Relaxed structures: SnGe5C2

Biaxial strain was applied to SnGe5C2 in the (0001) plane. Positive strain is tensile. The atoms and the rest of the lattice relaxed, so that the only stress is the imposed one.

SnGe5C2 (R3m), -1.5% biaxial strain in the (0001) plane, relaxed in r2SCAN:
{"group": "R3m", "cell": {"a": 3.677, "c": 37.445}, "sites": [["C", "3a", 0, 0, 0.4505], ["C", "3a", 0, 0, 0.4918], ["Ge", "3a", 0, 0, 0.1765], ["Ge", "3a", 0, 0, 0.2417], ["Ge", "3a", 0, 0, 0.6925], ["Ge", "3a", 0, 0, 0.9348], ["Ge", "3a", 0, 0, 0.9994], ["Sn", "3a", 0, 0, 0.7629]]}

SnGe5C2 (R3m), -1.5% biaxial strain in the (0001) plane, relaxed in PBEsol:
{"group": "R3m", "cell": {"a": 3.66, "c": 37.527}, "sites": [["C", "3a", 0, 0, 0.5083], ["C", "3a", 0, 0, 0.5493], ["Ge", "3a", 0, 0, 0.0007], ["Ge", "3a", 0, 0, 0.0651], ["Ge", "3a", 0, 0, 0.3069], ["Ge", "3a", 0, 0, 0.7589], ["Ge", "3a", 0, 0, 0.824], ["Sn", "3a", 0, 0, 0.2368]]}

SnGe5C2 (R3m), -1.5% biaxial strain in the (0001) plane, relaxed in HSE06:
{"group": "R3m", "cell": {"a": 3.66, "c": 37.498}, "sites": [["C", "3a", 0, 0, 0.4504], ["C", "3a", 0, 0, 0.4917], ["Ge", "3a", 0, 0, 0.1765], ["Ge", "3a", 0, 0, 0.2417], ["Ge", "3a", 0, 0, 0.6927], ["Ge", "3a", 0, 0, 0.9348], ["Ge", "3a", 0, 0, 0.9994], ["Sn", "3a", 0, 0, 0.7628]]}

SnGe5C2 (R3m), -0.75% biaxial strain in the (0001) plane, relaxed in r2SCAN:
{"group": "R3m", "cell": {"a": 3.705, "c": 37.362}, "sites": [["C", "3a", 0, 0, 0.5083], ["C", "3a", 0, 0, 0.5495], ["Ge", "3a", 0, 0, 0.0005], ["Ge", "3a", 0, 0, 0.0654], ["Ge", "3a", 0, 0, 0.3077], ["Ge", "3a", 0, 0, 0.7581], ["Ge", "3a", 0, 0, 0.8235], ["Sn", "3a", 0, 0, 0.2371]]}

SnGe5C2 (R3m), -0.75% biaxial strain in the (0001) plane, relaxed in PBEsol:
{"group": "R3m", "cell": {"a": 3.688, "c": 37.429}, "sites": [["C", "3a", 0, 0, 0.4507], ["C", "3a", 0, 0, 0.4916], ["Ge", "3a", 0, 0, 0.1761], ["Ge", "3a", 0, 0, 0.2414], ["Ge", "3a", 0, 0, 0.6928], ["Ge", "3a", 0, 0, 0.9348], ["Ge", "3a", 0, 0, 0.9994], ["Sn", "3a", 0, 0, 0.7632]]}

SnGe5C2 (R3m), -0.75% biaxial strain in the (0001) plane, relaxed in HSE06:
{"group": "R3m", "cell": {"a": 3.688, "c": 37.418}, "sites": [["C", "3a", 0, 0, 0.5084], ["C", "3a", 0, 0, 0.5497], ["Ge", "3a", 0, 0, 0.0004], ["Ge", "3a", 0, 0, 0.0653], ["Ge", "3a", 0, 0, 0.3075], ["Ge", "3a", 0, 0, 0.7581], ["Ge", "3a", 0, 0, 0.8235], ["Sn", "3a", 0, 0, 0.2371]]}

SnGe5C2 (R3m), +0.75% biaxial strain in the (0001) plane, relaxed in r2SCAN:
{"group": "R3m", "cell": {"a": 3.761, "c": 37.199}, "sites": [["C", "3a", 0, 0, 0.5085], ["C", "3a", 0, 0, 0.5495], ["Ge", "3a", 0, 0, 0.0002], ["Ge", "3a", 0, 0, 0.0656], ["Ge", "3a", 0, 0, 0.3082], ["Ge", "3a", 0, 0, 0.7575], ["Ge", "3a", 0, 0, 0.8233], ["Sn", "3a", 0, 0, 0.2371]]}

SnGe5C2 (R3m), +0.75% biaxial strain in the (0001) plane, relaxed in PBEsol:
{"group": "R3m", "cell": {"a": 3.743, "c": 37.247}, "sites": [["C", "3a", 0, 0, 0.5085], ["C", "3a", 0, 0, 0.5494], ["Ge", "3a", 0, 0, 0.0003], ["Ge", "3a", 0, 0, 0.0655], ["Ge", "3a", 0, 0, 0.3077], ["Ge", "3a", 0, 0, 0.758], ["Ge", "3a", 0, 0, 0.8237], ["Sn", "3a", 0, 0, 0.2369]]}

SnGe5C2 (R3m), +0.75% biaxial strain in the (0001) plane, relaxed in HSE06:
{"group": "R3m", "cell": {"a": 3.744, "c": 37.26}, "sites": [["C", "3a", 0, 0, 0.5085], ["C", "3a", 0, 0, 0.5497], ["Ge", "3a", 0, 0, 0.0002], ["Ge", "3a", 0, 0, 0.0655], ["Ge", "3a", 0, 0, 0.308], ["Ge", "3a", 0, 0, 0.7576], ["Ge", "3a", 0, 0, 0.8234], ["Sn", "3a", 0, 0, 0.2371]]}

SnGe5C2 (R3m), +1.5% biaxial strain in the (0001) plane, relaxed in r2SCAN:
{"group": "R3m", "cell": {"a": 3.789, "c": 37.127}, "sites": [["C", "3a", 0, 0, 0.4505], ["C", "3a", 0, 0, 0.4914], ["Ge", "3a", 0, 0, 0.1768], ["Ge", "3a", 0, 0, 0.2427], ["Ge", "3a", 0, 0, 0.6915], ["Ge", "3a", 0, 0, 0.9343], ["Ge", "3a", 0, 0, 0.9999], ["Sn", "3a", 0, 0, 0.7628]]}

SnGe5C2 (R3m), +1.5% biaxial strain in the (0001) plane, relaxed in PBEsol:
{"group": "R3m", "cell": {"a": 3.771, "c": 37.161}, "sites": [["C", "3a", 0, 0, 0.5086], ["C", "3a", 0, 0, 0.5494], ["Ge", "3a", 0, 0, 0.0001], ["Ge", "3a", 0, 0, 0.0656], ["Ge", "3a", 0, 0, 0.308], ["Ge", "3a", 0, 0, 0.7577], ["Ge", "3a", 0, 0, 0.8236], ["Sn", "3a", 0, 0, 0.2369]]}

SnGe5C2 (R3m), +1.5% biaxial strain in the (0001) plane, relaxed in HSE06:
{"group": "R3m", "cell": {"a": 3.772, "c": 37.178}, "sites": [["C", "3a", 0, 0, 0.5086], ["C", "3a", 0, 0, 0.5497], ["Ge", "3a", 0, 0, 0], ["Ge", "3a", 0, 0, 0.0656], ["Ge", "3a", 0, 0, 0.3081], ["Ge", "3a", 0, 0, 0.7574], ["Ge", "3a", 0, 0, 0.8234], ["Sn", "3a", 0, 0, 0.2371]]}

SnGe5C2 (R3m), +1.5% biaxial strain in the (0001) plane, other dimensions held, relaxed in r2SCAN:
{"group": "R3m", "cell": {"a": 3.789, "c": 37.276}, "sites": [["C", "3a", 0, 0, 0.4506], ["C", "3a", 0, 0, 0.4914], ["Ge", "3a", 0, 0, 0.1768], ["Ge", "3a", 0, 0, 0.2427], ["Ge", "3a", 0, 0, 0.6916], ["Ge", "3a", 0, 0, 0.9343], ["Ge", "3a", 0, 0, 0.9999], ["Sn", "3a", 0, 0, 0.7629]]}

SnGe5C2 (R3m), +1.5% biaxial strain in the (0001) plane, other dimensions held, relaxed in PBEsol:
{"group": "R3m", "cell": {"a": 3.771, "c": 37.333}, "sites": [["C", "3a", 0, 0, 0.5087], ["C", "3a", 0, 0, 0.5493], ["Ge", "3a", 0, 0, 0.0002], ["Ge", "3a", 0, 0, 0.0656], ["Ge", "3a", 0, 0, 0.3079], ["Ge", "3a", 0, 0, 0.7578], ["Ge", "3a", 0, 0, 0.8237], ["Sn", "3a", 0, 0, 0.2369]]}

SnGe5C2 (R3m), +1.5% biaxial strain in the (0001) plane, other dimensions held, relaxed in HSE06:
{"group": "R3m", "cell": {"a": 3.772, "c": 37.325}, "sites": [["C", "3a", 0, 0, 0.5086], ["C", "3a", 0, 0, 0.5497], ["Ge", "3a", 0, 0, 0.0001], ["Ge", "3a", 0, 0, 0.0656], ["Ge", "3a", 0, 0, 0.3081], ["Ge", "3a", 0, 0, 0.7575], ["Ge", "3a", 0, 0, 0.8234], ["Sn", "3a", 0, 0, 0.237]]}
